Relaxed structures from a DFT study of P on O's site in ZnInGaO4 (R3m)

They can include metastable forms and reference structures, such as a clean host or a free molecule. Learned potentials proposed many of the starting structures, and made any amorphous part.

A periodic cell (Ga9In9O35PZn9, charge -1), relaxed in r2SCAN:
63
Lattice="-4.966 -8.6013 0 4.966 -8.6013 0 -1.6553 -4.7785 8.5883" pbc="T T T"
Zn -0.01 -5.727 0.007
Zn -0.002 -11.457 0.391
O -0.005 -15.281 0.545
O -3.292 -9.566 0.546
O 3.301 -9.557 0.543
O -1.667 -6.714 0.538
O 1.677 -6.699 0.531
O 0.016 -3.799 0.536
O 1.736 -12.47 0.638
O -1.757 -12.478 0.661
O -0.002 -9.431 0.664
O -0.016 -5.723 2.401
O 0.013 -17.208 2.466
Ga 0.021 -15.291 2.501
O 1.676 -14.351 2.485
O 0.004 -11.465 2.464
O 3.337 -11.475 2.484
Ga -3.309 -9.555 2.511
Ga 3.323 -9.572 2.501
Ga -1.655 -6.69 2.507
Ga 1.647 -6.681 2.479
Ga 0.003 -3.819 2.506
O -1.646 -14.355 2.565
Ga 1.708 -12.451 2.562
Ga -1.696 -12.442 2.566
O -3.328 -11.45 2.563
Ga 0 -9.504 2.568
O -1.678 -8.591 2.568
O 1.682 -8.593 2.563
O -1.633 -18.241 4.406
O 0.082 -15.268 4.407
O 1.557 -6.632 4.386
O -4.982 -12.447 4.45
O -1.635 -12.386 4.474
O 1.654 -12.421 4.462
O -3.305 -9.561 4.476
O -0.019 -9.588 4.475
O -1.64 -6.661 4.454
In -1.661 -14.287 5.435
In 1.615 -8.62 5.438
In 0.046 -17.229 5.497
In 1.658 -14.335 5.547
In -3.322 -11.468 5.534
In 3.315 -11.469 5.547
In -1.661 -8.592 5.532
In 0.005 -11.466 5.601
In -0.004 -5.725 5.56
O -3.351 -13.317 6.584
O 0.037 -13.335 6.594
O -4.941 -10.589 6.6
O 1.639 -10.565 6.596
O -1.666 -10.505 6.618
O -3.23 -7.625 6.598
O -0.074 -7.635 6.583
O -1.664 -4.772 6.615
P -1.678 -16.229 6.836
Zn -3.3 -13.384 8.527
Zn -0.008 -13.393 8.538
Zn -4.96 -10.5 8.55
Zn 1.666 -10.492 8.539
Zn -3.317 -7.656 8.548
Zn 0.012 -7.649 8.528
Zn -1.652 -4.779 8.577

A periodic cell (Ga9In9O35PZn9, charge +1), relaxed in r2SCAN:
63
Lattice="-4.966 -8.6013 0 4.966 -8.6013 0 -1.6553 -4.7785 8.5883" pbc="T T T"
Zn -1.662 -14.345 0.048
Zn 1.659 -8.591 0.048
Zn -0.555 -11.149 0.355
O 0.011 -15.323 0.551
O -3.296 -9.566 0.563
O 3.343 -9.551 0.551
O 1.646 -6.685 0.587
O -1.681 -6.615 0.552
O -0.079 -3.838 0.552
O -1.874 -12.472 0.664
O -0.068 -9.347 0.663
O 1.65 -14.158 2.286
O 3.154 -11.55 2.287
O -0.025 -11.454 2.412
Ga 0.033 -15.255 2.487
O -1.642 -14.355 2.514
Ga -3.276 -9.577 2.497
Ga 3.295 -9.603 2.487
O 1.678 -8.602 2.513
Ga -1.665 -6.628 2.508
Ga -0.059 -3.844 2.508
O 0.019 -17.214 2.63
Ga -1.742 -12.462 2.609
O -3.377 -11.48 2.555
Ga -0.011 -9.464 2.607
O -1.678 -8.538 2.554
Ga 1.69 -6.709 2.555
O 0.041 -5.757 2.569
Ga 1.574 -12.377 2.79
O 0.125 -15.194 4.396
O -5.017 -12.433 4.441
O 3.286 -9.715 4.396
O -3.177 -9.634 4.435
O -1.673 -6.643 4.441
O -1.598 -12.437 4.505
O 0.039 -9.603 4.504
O -3.178 -15.368 4.551
O 1.654 -12.424 4.603
In 0.118 -17.272 5.178
In -3.29 -11.503 5.532
In -1.613 -8.602 5.531
In 0.046 -5.76 5.485
In -1.551 -14.311 5.606
In 1.685 -8.706 5.602
In 1.7 -14.357 5.657
In 0.003 -11.47 5.679
In 3.352 -11.496 5.658
O -3.296 -13.389 6.586
O -4.892 -10.582 6.567
O -1.652 -10.514 6.624
O -3.212 -7.675 6.565
O 0.017 -7.653 6.586
O -1.579 -4.822 6.626
O 0.069 -13.35 6.683
O 1.665 -10.587 6.683
P -1.254 -16.48 7.021
O -0.345 -17.002 8.402
Zn -0.029 -19.07 8.524
Zn 1.601 -16.243 8.523
Zn -3.377 -13.261 8.535
Zn -0.137 -7.648 8.535
Zn -1.64 -10.522 8.578
Zn -1.638 -4.79 8.562

A periodic cell (Ga9In9O35PZn9, charge +3), relaxed in r2SCAN:
63
Lattice="-4.966 -8.6013 0 4.966 -8.6013 0 -1.6553 -4.7785 8.5883" pbc="T T T"
Zn 1.631 -8.602 0.004
Zn -0.256 -11.427 0.233
Zn -3.242 -6.008 0.232
O -0.032 -9.564 0.518
O -3.331 -9.509 0.526
O 1.644 -6.7 0.546
O -0.073 -15.305 0.56
O -1.836 -12.437 0.582
O 3.322 -9.529 0.561
O -1.529 -6.738 0.592
O -0.021 -3.832 0.562
O 1.691 -14.231 2.308
O 0.038 -11.534 2.33
O 3.196 -11.512 2.392
Ga -0.037 -15.197 2.452
O -1.702 -14.296 2.541
Ga -1.752 -12.401 2.513
O -3.379 -11.422 2.518
Ga -0.021 -9.559 2.511
Ga 3.267 -9.569 2.492
Ga -3.299 -9.538 2.457
O -1.651 -8.594 2.514
O 1.621 -8.602 2.509
Ga -1.582 -6.679 2.55
Ga 1.669 -6.699 2.497
Ga -0.036 -3.801 2.513
O 0.069 -5.707 2.634
O -0.012 -17.143 2.656
Ga 1.627 -12.424 2.761
O 0.066 -15.016 4.366
O -1.651 -12.3 4.418
O -3.246 -9.574 4.435
O -0.037 -9.636 4.433
O 3.259 -9.614 4.446
O -1.665 -6.629 4.445
O -5.011 -12.318 4.494
O -3.165 -15.37 4.552
O 1.585 -12.426 4.585
In 0.123 -16.992 4.984
In -1.648 -14.175 5.383
In -3.333 -11.417 5.504
In 1.587 -8.691 5.456
In -1.617 -8.569 5.517
In 0.021 -5.717 5.49
In 3.247 -11.479 5.557
In 1.695 -14.293 5.67
In -0.069 -11.462 5.661
O -3.304 -13.329 6.537
O -3.157 -7.573 6.547
O -0.083 -13.429 6.627
O -1.735 -10.48 6.603
O 1.589 -10.525 6.6
O 0.064 -7.634 6.554
O -1.602 -4.738 6.608
O -0.237 -19.059 6.853
P -0.809 -17.512 7.148
O -0.009 -17.172 8.513
Zn -3.311 -13.38 8.507
Zn 3.291 -13.371 8.541
Zn -3.197 -7.577 8.49
Zn -0.096 -7.599 8.517
Zn -1.62 -10.486 8.55
Zn 1.602 -10.485 8.552

A periodic cell (Ga9In9O35PZn9, atomic moments summing to 0.7 μB), relaxed in r2SCAN:
63
Lattice="-4.966 -8.6013 0 4.966 -8.6013 0 -1.6553 -4.7785 8.5883" pbc="T T T"
Zn 0.009 -5.737 0.008
Zn -0.053 -11.438 0.424
O -0.004 -15.276 0.541
O -3.292 -9.566 0.535
O 3.297 -9.557 0.54
O -1.657 -6.694 0.539
O 0.004 -3.816 0.539
O 1.67 -12.429 0.578
O 1.687 -6.706 0.55
O -1.757 -12.484 0.657
O 0.001 -9.439 0.655
O 0.007 -17.204 2.474
Ga 0.026 -15.283 2.49
O 1.682 -14.325 2.462
O -0.012 -11.46 2.465
O 3.318 -11.49 2.462
O -3.341 -11.45 2.547
Ga -3.31 -9.554 2.501
Ga 3.318 -9.578 2.488
O -1.684 -8.579 2.546
Ga -1.648 -6.68 2.511
Ga 1.667 -6.693 2.503
O 0.016 -5.74 2.457
Ga -0.002 -3.829 2.511
O -1.645 -14.348 2.59
Ga -1.715 -12.437 2.569
Ga 1.682 -12.435 2.563
Ga -0.017 -9.497 2.567
O 1.672 -8.599 2.587
O -1.637 -18.244 4.405
O 0.087 -15.263 4.406
O -3.332 -15.279 4.458
O -4.973 -12.449 4.46
O -1.641 -12.361 4.473
O 1.647 -12.416 4.467
O -3.291 -9.565 4.463
O -0.046 -9.599 4.471
O -1.634 -6.669 4.462
In 0.051 -17.23 5.421
In -1.614 -14.246 5.412
In 1.601 -8.679 5.405
In 1.677 -14.33 5.548
In -3.323 -11.458 5.546
In 3.32 -11.485 5.549
In -1.668 -8.591 5.546
In 0 -11.466 5.605
In 0.011 -5.737 5.565
O -3.314 -13.338 6.58
O 0.039 -13.342 6.592
O 1.645 -10.556 6.59
O -4.956 -10.54 6.592
O -1.665 -10.503 6.624
O -0.028 -7.662 6.58
O -3.28 -7.635 6.594
O -1.647 -4.78 6.62
P -1.687 -16.22 6.846
Zn -3.304 -13.371 8.536
Zn -0.005 -13.388 8.54
Zn 1.662 -10.502 8.54
Zn -0.001 -7.654 8.537
Zn -6.618 -13.379 8.584
Zn -4.955 -10.503 8.551
Zn -3.311 -7.656 8.552

A periodic cell (Ga9In9O35PZn9, charge +2, atomic moments summing to 0.6 μB), relaxed in r2SCAN:
63
Lattice="-4.966 -8.6013 0 4.966 -8.6013 0 -1.6553 -4.7785 8.5883" pbc="T T T"
Zn -1.652 -14.334 0.019
Zn 1.655 -8.605 0.019
Zn -0.701 -11.066 0.277
O -3.291 -9.569 0.544
O -0.001 -15.31 0.561
O -1.9 -12.479 0.649
O 3.326 -9.547 0.561
O -0.075 -9.321 0.648
O 1.677 -6.703 0.562
O -1.654 -6.624 0.575
O -0.058 -3.857 0.575
O 1.644 -14.193 2.365
O -0.012 -11.462 2.35
O 3.182 -11.528 2.367
Ga 0.018 -15.261 2.5
Ga -3.29 -9.569 2.495
Ga 3.294 -9.587 2.5
Ga 1.692 -6.711 2.518
Ga -1.654 -6.641 2.528
Ga -0.042 -3.847 2.528
O 0.012 -17.209 2.621
O -1.647 -14.341 2.56
Ga -1.734 -12.436 2.575
O -3.376 -11.463 2.557
Ga -0.029 -9.484 2.574
O 1.663 -8.605 2.559
O -1.692 -8.548 2.556
O 0.056 -5.766 2.572
Ga 1.578 -12.379 2.768
O -1.673 -18.246 4.445
O 0.067 -15.233 4.445
O -3.195 -9.624 4.447
O -5.004 -12.44 4.459
O -1.598 -12.378 4.474
O -0.011 -9.632 4.473
O -1.66 -6.649 4.458
O -3.171 -15.372 4.559
O 1.629 -12.409 4.608
In 0.113 -17.268 5.232
In -1.582 -14.269 5.459
In -3.29 -11.5 5.541
In 1.633 -8.699 5.457
In -1.617 -8.604 5.54
In 0.032 -5.752 5.514
In 1.696 -14.355 5.639
In 3.348 -11.494 5.64
In 0.005 -11.472 5.701
O -3.256 -13.423 6.572
O -0.005 -13.421 6.647
O -4.901 -10.603 6.579
O -1.646 -10.517 6.634
O 1.688 -10.487 6.647
O -3.198 -7.657 6.578
O 0.066 -7.672 6.571
O -1.606 -4.807 6.637
P -1.045 -16.602 7.287
O -0.142 -17.118 8.524
Zn -3.385 -13.243 8.523
Zn -4.963 -10.569 8.542
Zn -0.157 -7.651 8.523
Zn -3.26 -7.619 8.541
Zn -1.624 -10.531 8.587
Zn -1.648 -4.783 8.579

A periodic cell (Ga9In9O35PZn9, charge +5), relaxed in r2SCAN:
63
Lattice="-4.966 -8.6013 0 4.966 -8.6013 0 -1.6553 -4.7785 8.5883" pbc="T T T"
Zn 1.602 -8.546 0.006
Zn 3.235 -5.716 0.006
O 1.727 -12.465 0.205
Zn -0.185 -11.362 0.185
Zn -3.264 -5.993 0.231
Zn -1.411 -2.78 0.231
O -0.054 -15.295 0.52
O -1.711 -12.413 0.521
O -3.321 -9.551 0.507
O -0.036 -9.516 0.52
O 3.288 -9.509 0.519
O -1.565 -6.718 0.624
O 1.609 -6.664 0.583
O 0.067 -3.888 0.623
O 0.067 -11.507 2.32
Ga -0.051 -15.189 2.438
O 1.65 -14.25 2.397
O 3.233 -11.505 2.398
Ga -3.262 -9.585 2.408
Ga 3.197 -9.563 2.438
O -0.037 -17.18 2.549
O -1.703 -14.297 2.518
Ga -1.677 -12.402 2.503
O -3.325 -11.468 2.542
Ga -0.029 -9.549 2.503
O -1.661 -8.59 2.543
O 1.6 -8.579 2.517
Ga 1.633 -6.677 2.53
Ga -1.653 -6.693 2.593
Ga 0.003 -3.824 2.593
Ga 1.635 -12.412 2.775
O -0.007 -5.73 2.805
O -0.009 -15.149 4.432
O -1.599 -12.335 4.426
O -0.047 -9.65 4.427
O -3.267 -9.583 4.415
O 3.187 -9.619 4.433
O -3.192 -15.36 4.575
O 1.611 -12.398 4.604
O -5.035 -12.254 4.564
O -1.838 -6.715 4.564
In -0.044 -17.174 4.702
In -1.672 -14.191 5.442
In 1.523 -8.659 5.444
In -3.279 -11.451 5.474
In -1.653 -8.637 5.472
In -0.035 -5.715 5.496
In 1.602 -14.296 5.656
In -0.037 -11.446 5.662
In 3.249 -11.442 5.656
O -3.338 -13.332 6.541
O -0.054 -7.646 6.542
O -0.073 -13.408 6.631
O -1.734 -10.466 6.595
O 1.644 -10.435 6.631
O -1.673 -4.768 6.612
O -0.039 -18.666 6.764
O 1.241 -16.438 6.762
P -0.12 -17.137 7.248
Zn -3.323 -13.358 8.508
Zn -1.658 -10.512 8.542
Zn -0.028 -7.646 8.509
Zn -1.657 -4.778 8.551

A periodic cell (Ga9In9O35PZn9, charge +4, atomic moments summing to 0.7 μB), relaxed in r2SCAN:
63
Lattice="-4.966 -8.6013 0 4.966 -8.6013 0 -1.6553 -4.7785 8.5883" pbc="T T T"
Zn -0.239 -11.339 0.3
Zn -3.242 -6.095 0.261
O -0.074 -15.318 0.547
O -1.763 -12.422 0.539
O -3.311 -9.529 0.509
O 0.003 -9.5 0.532
O 3.32 -9.539 0.545
O -1.518 -6.735 0.608
O 1.645 -6.681 0.554
O -0.026 -3.828 0.554
O 1.671 -14.243 2.331
O 0.053 -11.507 2.346
O 3.198 -11.508 2.402
Ga -3.269 -9.566 2.431
Ga -0.047 -15.206 2.453
O -1.694 -14.289 2.515
Ga -1.718 -12.402 2.51
O -3.354 -11.454 2.486
Ga 3.276 -9.571 2.474
Ga -0.006 -9.528 2.524
O -1.648 -8.592 2.513
Ga 1.665 -6.682 2.505
Ga -0.032 -3.804 2.514
O 0.007 -17.161 2.627
O 1.647 -8.59 2.554
Ga -1.593 -6.684 2.57
O 0.052 -5.706 2.659
Ga 1.629 -12.427 2.771
O 0.02 -15.068 4.393
O -1.616 -12.311 4.414
O -3.236 -9.612 4.415
O -0.052 -9.637 4.437
O -1.657 -18.185 4.466
O -5.005 -12.302 4.502
O -1.698 -6.651 4.472
O -3.173 -15.346 4.554
O 1.587 -12.431 4.594
In 0.115 -17.051 4.912
In -1.65 -14.169 5.405
In 1.564 -8.673 5.397
In 3.25 -11.488 5.549
In -3.289 -11.45 5.477
In -1.645 -8.581 5.535
In 0.008 -5.717 5.495
In 1.671 -14.319 5.674
In -0.045 -11.447 5.669
O -3.309 -13.331 6.541
O -3.324 -7.66 6.523
O 0.041 -7.643 6.544
O -0.07 -13.412 6.625
O -1.727 -10.485 6.603
O 1.644 -10.47 6.59
O -1.62 -4.749 6.605
O -0.176 -19.006 6.856
P -0.749 -17.548 7.21
Zn -3.302 -13.373 8.509
Zn -1.624 -10.484 8.55
Zn -3.194 -7.577 8.496
Zn -0.073 -7.628 8.51
Zn -1.661 -4.792 8.541
O -0.068 -17.178 8.573
Zn 0.005 -13.345 8.582
Zn 1.601 -10.49 8.553

A periodic cell (Ga9In9O35PZn9, charge -1), relaxed in r2SCAN:
63
Lattice="-4.966 -8.6013 0 4.966 -8.6013 0 -1.6553 -4.7785 8.5883" pbc="T T T"
Zn -0.021 -5.722 0.029
P 1.68 -12.445 0.36
O 1.675 -6.7 0.529
O -0.027 -15.35 0.587
O -1.726 -12.424 0.581
O -3.316 -9.553 0.561
O -0.033 -9.496 0.581
O 3.345 -9.51 0.587
O -1.654 -6.768 0.569
O 0.067 -3.784 0.569
O -0.002 -5.731 2.399
O 0.02 -17.213 2.521
O -1.647 -14.328 2.516
Ga -1.657 -12.413 2.54
Ga -0.008 -9.556 2.541
O 1.656 -8.608 2.515
Ga -1.652 -6.705 2.523
Ga 1.656 -6.687 2.499
Ga 0.015 -3.816 2.522
Ga -0.003 -15.317 2.555
Ga 1.646 -12.417 2.581
O -3.3 -11.447 2.567
O -0.07 -11.424 2.631
Ga -3.317 -9.551 2.559
Ga 3.332 -9.539 2.555
O -1.667 -8.619 2.564
O 1.653 -14.419 2.729
O 3.382 -11.422 2.729
O -3.342 -15.271 4.436
O -1.64 -18.085 4.509
O -0.053 -15.342 4.509
O -4.914 -12.51 4.457
O -1.653 -12.436 4.507
O 1.618 -12.402 4.494
O 0.013 -9.551 4.507
O -3.329 -9.544 4.512
O -1.555 -6.692 4.458
In 1.664 -14.339 5.415
In 3.32 -11.472 5.414
In -1.666 -14.332 5.513
In -3.303 -11.478 5.499
In -1.64 -8.602 5.503
In 1.646 -8.591 5.514
In -0.004 -11.463 5.601
In 0.008 -5.737 5.574
In -0.008 -17.197 5.687
O -4.982 -10.629 6.503
O -3.218 -7.57 6.506
O -1.765 -16.181 6.558
O -3.308 -13.38 6.612
O 0.012 -13.398 6.599
O -1.67 -10.503 6.633
O 1.681 -10.511 6.6
O 0.003 -7.642 6.613
O -1.67 -4.768 6.576
Zn -1.84 -16.139 8.521
Zn -4.98 -10.761 8.463
Zn -3.11 -7.516 8.466
Zn -1.657 -4.78 8.538
Zn -3.279 -19.103 8.566
Zn -4.953 -16.22 8.562
Zn -3.325 -13.405 8.561
Zn 0.007 -13.41 8.565

A periodic cell (Ga9In9O35PZn9, charge +1), relaxed in r2SCAN:
63
Lattice="-4.966 -8.6013 0 4.966 -8.6013 0 -1.6553 -4.7785 8.5883" pbc="T T T"
Zn -0.003 -5.732 0.02
Zn -1.62 -14.316 0.075
Zn 1.654 -8.643 0.076
Zn -0.61 -11.117 0.436
O 1.666 -6.697 0.546
O 0.019 -15.36 0.581
O -3.286 -9.571 0.575
O 3.38 -9.539 0.581
O -1.735 -6.598 0.553
O -0.121 -3.799 0.553
O -1.954 -12.447 0.668
O -0.132 -9.288 0.669
O 1.633 -14.164 2.409
O 3.15 -11.533 2.409
Ga 0.035 -15.274 2.509
O -1.636 -14.354 2.507
O -0.045 -11.441 2.488
Ga -3.268 -9.581 2.509
Ga 3.313 -9.594 2.509
O 1.682 -8.608 2.506
Ga 1.689 -6.709 2.515
Ga -1.674 -6.615 2.509
O 0.04 -5.756 2.489
Ga -0.074 -3.842 2.509
Ga -1.755 -12.461 2.622
O -3.393 -11.486 2.591
Ga -0.017 -9.452 2.622
O -1.68 -8.521 2.594
O 0.038 -17.224 2.666
Ga 1.555 -12.366 2.852
O -1.652 -18.252 4.444
O 0.083 -15.247 4.443
O -5.009 -12.478 4.442
O -3.126 -9.664 4.434
O -1.628 -6.624 4.442
O -3.189 -15.361 4.519
O -1.571 -12.462 4.52
O 0.076 -9.612 4.521
O 1.639 -12.415 4.673
In 0.167 -17.298 5.221
In -3.254 -11.536 5.498
In -1.568 -8.615 5.496
In 0.054 -5.765 5.502
In -1.554 -14.378 5.568
In 1.709 -14.369 5.634
In 3.366 -11.498 5.635
In 1.744 -8.667 5.57
In 0.023 -11.482 5.757
O -4.858 -10.597 6.464
O -3.182 -7.696 6.463
O -1.279 -16.464 6.583
O -3.251 -13.449 6.589
O -1.633 -10.524 6.646
O 0.09 -7.662 6.589
O -1.576 -4.824 6.634
O 0.025 -13.45 6.696
O 1.729 -10.498 6.696
P -0.554 -16.879 8.156
Zn -0.062 -19.085 8.466
Zn 1.603 -16.205 8.462
Zn -3.41 -13.226 8.528
Zn -0.183 -7.637 8.528
Zn -6.594 -13.396 8.573

A periodic cell (Ga9In9O35PZn9, charge +3), relaxed in r2SCAN:
63
Lattice="-4.966 -8.6013 0 4.966 -8.6013 0 -1.6553 -4.7785 8.5883" pbc="T T T"
Zn -1.65 -14.371 0.035
Zn 1.641 -8.546 0.041
Zn -0.059 -5.728 0.013
Zn -0.431 -11.221 0.154
Zn 3.492 -11.108 0.409
O -3.3 -9.588 0.532
O 0.088 -15.215 0.567
O -1.767 -12.462 0.57
O -0.056 -9.424 0.567
O -1.74 -6.623 0.564
O 1.621 -6.638 0.566
O -0.073 -3.81 0.616
O 3.413 -9.224 0.674
O 0.07 -11.518 2.275
Ga 0.042 -15.234 2.503
O -1.656 -14.37 2.53
O 1.671 -14.191 2.509
O -3.325 -11.524 2.527
O 3.221 -11.426 2.461
Ga -3.262 -9.607 2.454
Ga -0.03 -9.535 2.53
O -1.665 -8.571 2.51
O 1.597 -8.576 2.543
Ga -1.7 -6.675 2.527
Ga 1.643 -6.693 2.528
Ga -1.671 -12.465 2.551
Ga 3.272 -9.445 2.57
O -0.019 -5.796 2.603
Ga -0.013 -3.875 2.578
O 0.062 -17.186 2.694
Ga 1.637 -12.366 2.837
O -3.168 -9.69 4.392
O -0.021 -9.705 4.444
O 0.017 -15.274 4.494
O -1.574 -12.436 4.473
O 3.197 -9.593 4.481
O -1.765 -6.773 4.549
O -0.071 -3.899 4.471
O -3.222 -15.385 4.578
O 1.625 -12.41 4.667
In 0.044 -17.358 5.032
In -1.618 -14.329 5.537
In -3.296 -11.561 5.501
In -1.64 -8.709 5.495
In 1.553 -8.7 5.497
In -0.011 -5.799 5.536
In 1.637 -14.376 5.623
In -0.026 -11.499 5.731
In 3.308 -11.525 5.661
O -4.936 -10.584 6.429
O -3.295 -13.457 6.591
O -1.698 -10.535 6.646
O -3.618 -7.981 6.6
O -0.035 -7.719 6.595
O -1.658 -4.879 6.642
O -0.002 -13.458 6.674
O 1.67 -10.484 6.665
O -1.126 -16.329 6.99
P 0.231 -16.772 7.803
Zn 0.008 -18.988 8.444
Zn -3.368 -13.264 8.545
Zn -6.496 -13.261 8.564
Zn -0.09 -7.68 8.562

A periodic cell (Ga9In9O35PZn9, atomic moments summing to 0.7 μB), relaxed in r2SCAN:
63
Lattice="-4.966 -8.6013 0 4.966 -8.6013 0 -1.6553 -4.7785 8.5883" pbc="T T T"
Zn -0.025 -5.721 0.03
P 1.648 -12.423 0.378
O 1.658 -6.691 0.535
O -0.046 -15.359 0.595
O -1.72 -12.434 0.561
O -3.306 -9.561 0.554
O -0.023 -9.494 0.561
O 3.344 -9.484 0.595
O -1.697 -6.709 0.567
O -0.006 -3.777 0.566
O -0.002 -5.731 2.409
O 0.029 -17.218 2.532
O -1.647 -14.332 2.514
Ga -1.65 -12.423 2.54
O -3.296 -11.464 2.529
O -0.031 -11.448 2.506
Ga -3.304 -9.559 2.548
Ga 0.003 -9.558 2.54
O -1.651 -8.613 2.529
O 1.657 -8.607 2.514
Ga -1.651 -6.702 2.54
Ga 1.656 -6.688 2.508
Ga 0.014 -3.818 2.539
Ga -0.003 -15.32 2.562
Ga 1.679 -12.435 2.629
Ga 3.335 -9.538 2.563
O 1.655 -14.409 2.709
O 3.376 -11.428 2.707
O -3.331 -15.279 4.447
O -1.639 -18.101 4.509
O -0.04 -15.333 4.509
O -4.91 -12.498 4.472
O -1.621 -12.42 4.491
O 1.62 -12.402 4.516
O -3.305 -9.559 4.497
O 0.014 -9.587 4.491
O -1.563 -6.701 4.473
In 1.67 -14.345 5.444
In 3.326 -11.474 5.444
In -1.656 -14.328 5.509
In -3.284 -11.482 5.508
In -1.63 -8.616 5.51
In 1.651 -8.603 5.509
In 0.003 -17.204 5.627
In 0.005 -11.469 5.637
In 0.018 -5.743 5.583
O -4.962 -10.603 6.523
O -3.231 -7.601 6.525
O -1.734 -16.199 6.566
O -3.291 -13.38 6.617
O 0.017 -13.41 6.607
O -1.663 -10.506 6.642
O 1.691 -10.509 6.609
O 0.013 -7.66 6.617
O -1.66 -4.774 6.584
Zn -1.953 -16.074 8.476
Zn -5.042 -10.771 8.461
Zn -3.128 -7.452 8.463
Zn -1.643 -4.787 8.544
Zn -3.331 -13.363 8.571
Zn 0.013 -13.386 8.568
Zn 1.668 -10.522 8.57
Zn -0.025 -7.639 8.571

A periodic cell (Ga9In9O35PZn9, charge +2, atomic moments summing to 0.7 μB), relaxed in r2SCAN:
63
Lattice="-4.966 -8.6013 0 4.966 -8.6013 0 -1.6553 -4.7785 8.5883" pbc="T T T"
Zn -0.023 -5.72 0.015
Zn -1.645 -14.358 0.064
Zn 1.679 -8.602 0.064
Zn -0.666 -11.092 0.372
O -0.012 -15.386 0.591
O -1.884 -12.46 0.613
O -3.266 -9.584 0.568
O 3.385 -9.504 0.59
O -0.081 -9.354 0.611
O 1.636 -6.681 0.559
O -1.734 -6.605 0.556
O -0.12 -3.797 0.557
O 1.626 -14.179 2.397
O -0.01 -11.464 2.41
O 3.161 -11.518 2.403
Ga 0.019 -15.28 2.522
O -1.645 -14.349 2.504
O -3.363 -11.5 2.542
Ga -3.256 -9.587 2.506
Ga 3.312 -9.578 2.522
O 1.673 -8.604 2.503
O -1.651 -8.541 2.541
Ga 1.674 -6.701 2.528
Ga -1.673 -6.63 2.517
O 0.027 -5.747 2.521
Ga -0.062 -3.834 2.518
Ga -1.728 -12.462 2.613
Ga -0.002 -9.478 2.611
O 0.045 -17.227 2.678
Ga 1.58 -12.38 2.857
O -3.131 -9.659 4.428
O -1.658 -18.223 4.465
O -3.187 -15.362 4.532
O 0.057 -15.252 4.464
O -4.997 -12.44 4.454
O -1.563 -12.438 4.509
O 0.061 -9.63 4.509
O -1.654 -6.651 4.451
O 1.644 -12.417 4.673
In 0.154 -17.287 5.203
In -3.254 -11.517 5.517
In -1.58 -8.622 5.513
In 0.046 -5.758 5.492
In 1.703 -14.372 5.644
In -1.572 -14.342 5.556
In 3.367 -11.488 5.645
In 1.705 -8.668 5.558
In 0.017 -11.477 5.752
O -4.867 -10.54 6.504
O -3.229 -7.712 6.498
O -3.259 -13.434 6.588
O -1.639 -10.519 6.647
O 0.075 -7.659 6.588
O -1.578 -4.821 6.628
O -1.305 -16.447 6.713
O 0.021 -13.446 6.69
O 1.725 -10.495 6.691
P -0.493 -16.921 8.138
Zn -0.103 -19.173 8.507
Zn 1.647 -16.133 8.501
Zn -3.388 -13.232 8.531
Zn -0.175 -7.653 8.531
Zn -6.566 -13.414 8.566

A periodic cell (Ga9In9O35PZn9, charge +5), relaxed in r2SCAN:
63
Lattice="-4.966 -8.6013 0 4.966 -8.6013 0 -1.6553 -4.7785 8.5883" pbc="T T T"
Zn 0.106 -11.633 0.022
Zn -1.451 -9.207 0.008
Zn 1.629 -8.504 0.027
Zn 3.176 -5.606 0.024
Zn -1.52 -2.771 0.069
Zn 4.831 -8.626 0.177
O 0.322 -14.958 0.307
O -2.14 -6.21 0.309
O -3.298 -9.502 0.5
O -1.67 -12.304 0.569
O 0.202 -9.724 0.618
O 3.227 -9.522 0.613
O 1.527 -6.612 0.555
O 0.048 -3.788 0.586
O 0 -17.046 2.325
O -1.608 -14.346 2.309
O -1.612 -8.475 2.318
O 0.118 -11.535 2.412
O 3.208 -11.493 2.367
O 1.631 -14.228 2.508
Ga -1.621 -12.401 2.5
Ga -3.292 -9.449 2.507
Ga 1.624 -6.638 2.509
O -0.102 -5.702 2.527
Ga -0.017 -3.775 2.531
O -3.301 -11.385 2.637
Ga 0.053 -9.555 2.577
Ga 3.275 -9.502 2.569
O 1.654 -8.535 2.593
Ga 0.009 -15.189 2.703
Ga -1.726 -6.623 2.669
Ga 1.666 -12.406 2.891
O -1.559 -12.464 4.432
O -1.579 -18.145 4.486
O -3.262 -15.177 4.456
O -5.02 -12.313 4.527
O -0.052 -9.569 4.478
O -3.356 -9.398 4.454
O 0.029 -15.213 4.563
O -1.76 -6.63 4.574
O 1.675 -12.418 4.716
In -3.212 -11.406 5.2
In -0.006 -5.724 5.414
In 1.646 -8.54 5.505
In -0.006 -17.094 5.573
In -1.639 -14.301 5.608
In 3.251 -11.36 5.628
In -1.673 -8.564 5.611
In -0.031 -11.414 5.683
In 1.648 -14.301 5.773
O -1.786 -10.507 6.57
O 0 -7.579 6.558
O -1.666 -16.226 6.651
O -3.343 -13.306 6.68
O -0.033 -13.329 6.683
O 1.623 -10.402 6.662
O -3.345 -7.633 6.74
O -1.479 -4.618 6.787
O -5.045 -10.381 6.89
Zn -4.76 -12.45 7.68
P -0.15 -18.737 8.517
Zn -1.756 -10.44 8.526
Zn -0.011 -7.645 8.498
